Relaxed structures: LiYSe2

In LiYSe2, every Se atom was replaced by S or Te. Each began in the structure of LiYSe2, and the atoms and the lattice relaxed within its symmetry.

LiYSe2 (R-3m), relaxed in LDA (GPAW):
{"group": "R-3m", "cell": {"a": 3.971, "c": 18.889}, "sites": [["Li", "3b", 0, 0, 0.5], ["Se", "6c", 0, 0, 0.2477], ["Y", "3a", 0, 0, 0]]}

LiYSe2 (R-3m), relaxed in r2SCAN+rVV10 (VASP):
{"group": "R-3m", "cell": {"a": 4.046, "c": 19.339}, "sites": [["Li", "3b", 0, 0, 0.5], ["Se", "6c", 0, 0, 0.2487], ["Y", "3a", 0, 0, 0]]}

LiYS2 (R-3m), relaxed in r2SCAN+rVV10 (VASP):
{"group": "R-3m", "cell": {"a": 3.894, "c": 18.38}, "sites": [["Li", "3b", 0, 0, 0.5], ["S", "6c", 0, 0, 0.2493], ["Y", "3a", 0, 0, 0]]}

LiYTe2 (R-3m), relaxed in LDA (GPAW):
{"group": "R-3m", "cell": {"a": 4.229, "c": 20.551}, "sites": [["Li", "3b", 0, 0, 0.5], ["Te", "6c", 0, 0, 0.2471], ["Y", "3a", 0, 0, 0]]}

LiYTe2 (R-3m), relaxed in r2SCAN+rVV10 (VASP):
{"group": "R-3m", "cell": {"a": 4.328, "c": 21.086}, "sites": [["Li", "3b", 0, 0, 0.5], ["Te", "6c", 0, 0, 0.2483], ["Y", "3a", 0, 0, 0]]}

LiYS2 (R-3m), held on the lattice of LiYSe2, relaxed in PBEsol (VASP):
{"group": "R-3m", "cell": {"a": 4.012, "c": 19.154}, "sites": [["Li", "3b", 0, 0, 0.5], ["S", "6c", 0, 0, 0.2545], ["Y", "3a", 0, 0, 0]]}

LiYS2 (R-3m), held on the lattice of LiYSe2, relaxed in LDA (GPAW):
{"group": "R-3m", "cell": {"a": 3.971, "c": 18.89}, "sites": [["Li", "3b", 0, 0, 0.5], ["S", "6c", 0, 0, 0.2539], ["Y", "3a", 0, 0, 0]]}

LiYS2 (R-3m), held on the lattice of LiYSe2, relaxed in r2SCAN+rVV10 (VASP):
{"group": "R-3m", "cell": {"a": 4.046, "c": 19.339}, "sites": [["Li", "3b", 0, 0, 0.5], ["S", "6c", 0, 0, 0.2546], ["Y", "3a", 0, 0, 0]]}
